Orthorhombic Gd2Ag5Al5 from first principles

The starting structure is that of Eu2Ag5Al5 (Pmmm), with Eu replaced by Gd.

VASP relaxed the atoms and the lattice in PBE+U, with PBE PAW potentials (Al, Ag, Gd), a 520 eV cutoff, Gaussian smearing of 0.1 eV, U = 6 eV on Gd f and 6×5×2 k-points along the computed cell's own vectors. The spins are collinear and spin–orbit coupling is left out, so no moment has an orbital part. An atom's moment is the part within a sphere round it, so the atoms' moments needn't add up to the cell's. In a test, a search of spin orders like the one below ended with antiparallel spins for three in four known antiferromagnets, and with parallel ones for seven in eight ferromagnets.

Computing times, on virtual CPUs of a shared server
Method | k-points | Work | Runs | Total CPU time
PBE+U (VASP) | 6×5×2 | 1 cell of 24 atoms, relaxed | 8 | 14 h
A total includes any relaxation, mostly from another method's geometry, and further runs for band edges, spin states, other properties or references, whose cells and meshes can differ.

The PBE+U formation energy is against the pure elements, each relaxed by the same method, and has no fitted corrections. In a test on known compounds, such values lay typically 0.05 eV per atom from measured enthalpies, and over 0.18 in one case of ten. It doesn't show whether the crystal is stable against other compounds.

The crystal is orthorhombic (Pmmm). Its 24-atom cell in extended XYZ format, in Å:
24
Lattice="4.4437 0 0 0 5.4654 0 0 0 19.2105" pbc="T T T"
Al 2.222 0 0
Al 2.222 4.108 2.456
Al 2.222 1.357 7.149
Al 2.222 1.357 2.456
Al 2.222 4.108 7.149
Al 2.222 0 9.605
Al 2.222 4.108 12.061
Al 2.222 1.357 16.754
Al 2.222 1.357 12.061
Al 2.222 4.108 16.754
Ag 0 2.733 3.074
Ag 0 0 8.017
Ag 0 0 1.588
Ag 0 2.733 6.531
Ag 2.222 2.733 4.803
Ag 0 2.733 12.68
Ag 0 0 17.623
Ag 0 0 11.193
Ag 0 2.733 16.136
Ag 2.222 2.733 14.408
Gd 0 2.733 0
Gd 0 0 4.803
Gd 0 2.733 9.605
Gd 0 0 14.408

Spin moments in μB, in the same order of atoms:
PBE+U: −0.01 −0.01 0.00 −0.01 0.00 0.01 0.01 0.00 0.01 0.00 0.00 0.00 −0.01 0.00 0.00 0.00 0.00 0.01 0.00 0.00 6.92 6.94 −6.92 −6.94

Property | Method and value
Net spin moment of the 24-atom cell | PBE+U gives 0.00 μB
Formation energy | PBE+U gives −0.327 eV/atom
Volume | PBE+U gives 19.44 Å³ per atom

In PBE+U the state given has antiparallel spins that cancel, and no gap or one of under 0.1 eV. Its spins started with sizes of 7 μB on Gd. The cell was doubled to hold this order. The crystal was first relaxed from a start with parallel spins, and two other patterns of signs were then tried at that geometry. The lower lay 4 meV per atom of Gd below the first state, so it was relaxed in its turn and is the one given. The first had parallel spins, with a net moment of 28.61 μB for this cell. So small a difference leaves the true order open. The relaxation kept the symmetry of the atoms and their starting spins. Any distortions of under 0.02 Å were then averaged out.